Crystal record: W5Mo2N7 (P-6m2)

The starting structure is that of WN (P-6m2), with 2/7 of the W replaced by Mo in one ordered arrangement.

r2SCAN: meta-GGA DFT (VASP), gave the structure
PBEsol: plane-wave DFT (VASP), relaxed for itself
PET-OMat-S: machine-learned potential, relaxed for itself

Computing times, on virtual CPUs of a shared Intel Xeon server
Method | k-points | One run
r2SCAN (VASP) | 14×14×2 | not given
r2SCAN (GPAW) | 14×14×2 | 5.7 min on 8 CPUs
PBEsol (VASP) | 14×14×2 | not given
MS2 (VASP) | 14×14×2 | not given
PET-OMat-S | n/a | under 1 s on 1 CPU
One run is the wall time to compute the 14-atom cell from scratch, at fixed geometry with those k-points, plus any analysis of its bands, orbitals and charges, which differs between methods.

The density of states is a broadened average over interpolated bands, and can be 20% or more from the value at the Fermi level itself. The k-mesh alone can make changes of about 3% in the density of states, so its trend here is hardly resolved.

Hexagonal, P-6m2 (No. 187), with a = 2.861 Å, c = 20.214 Å
N 2i (2/3, 1/3, 0.3612), 2i (2/3, 1/3, 0.2109), 2i (2/3, 1/3, 0.0711), 1f (2/3, 1/3, 1/2)
Mo 2g (0, 0, 0.2857)
W 2g (0, 0, 0.1430), 1a (0, 0, 0), 2g (0, 0, 0.4287)

Property | r2SCAN | PBEsol | PET-OMat-S
Formation energy (eV/atom) | −0.257 | −0.376 | −0.272
Volume per atom (Å³) | 10.24 | 10.07 | 10.32
Bulk modulus (GPa) | n/a | n/a | 355
Density of states within 0.4 eV of E_F (states/eV per atom) | 0.51 | 0.52 | n/a

It has no band gap in r2SCAN, and the states at the Fermi level are mainly W d and Mo d.

At 0 K, PET-OMat-S finds no imaginary vibration in a supercell of 56 atoms.